Computed properties of Ga4AlSb3As2 (Imm2)

This crystal was modelled from Ga4AlSb5 (Imm2; itself made from GaSb by substitution) by replacing 40% of the Sb by As in an ordered pattern.

VASP relaxed the cell in r2SCAN, with PBE PAW potentials (Al, Ga_d, As, Sb), a 450 eV cutoff, Gaussian smearing of 0.02 eV. A copy was also relaxed with PBE (GPAW) and the machine-learned potential MACE-MPA-0.

Computing times, on virtual CPUs of a shared server
Method | k-points | One run
r2SCAN (VASP) | 6×6×6 | not given
r2SCAN (GPAW) | 6×6×6 | 28 min on 8 CPUs
PBE (GPAW) | 6×6×6 | 8 min on 8 CPUs
MACE-MPA-0 | n/a | under 1 s on 1 CPU
One run is the wall time to compute the 10-atom cell from scratch, at fixed geometry with those k-points, plus any analysis of its bands, orbitals and charges, which differs between methods.

Orthorhombic, Imm2 (No. 44), with a = 4.217 Å, b = 21.027 Å, c = 5.949 Å
Al 2a (0, 0, 0.984)
Ga 4d (0, 0.3995, 0.020), 4d (0, 0.1928, 0.988)
Sb 2b (1/2, 0, 0.252), 4d (0, 0.2997, 0.750)
As 4d (0, 0.0972, 0.749)

Al has 2 As at 2.48 and 2 Sb at 2.64 Å.

Property | r2SCAN | PBE | MACE-MPA-0
Band gap (eV) | 0.44 | 0.00 | n/a
Formation energy (eV/atom) | −0.315 | −0.236 | −0.229
Volume per atom (Å³) | 26.38 | 27.42 | 27.19
Bulk modulus (GPa) | n/a | n/a | 51
Harmonic-mean electron mass (m_e) | 0.045 | n/a | n/a
Harmonic-mean hole mass (m_e) | 0.09 | n/a | n/a

In r2SCAN the gap is direct; the conduction edge is mainly Ga s and As s. In GPAW, r2SCAN gives a band gap of 0.52 eV.

At 0 K, MACE-MPA-0 finds no imaginary vibration in a supercell of 80 atoms. Its r2SCAN energy of mixing from Ga4AlSb5 and Ga4AlAs5 in the Imm2 structure is +22 meV/atom.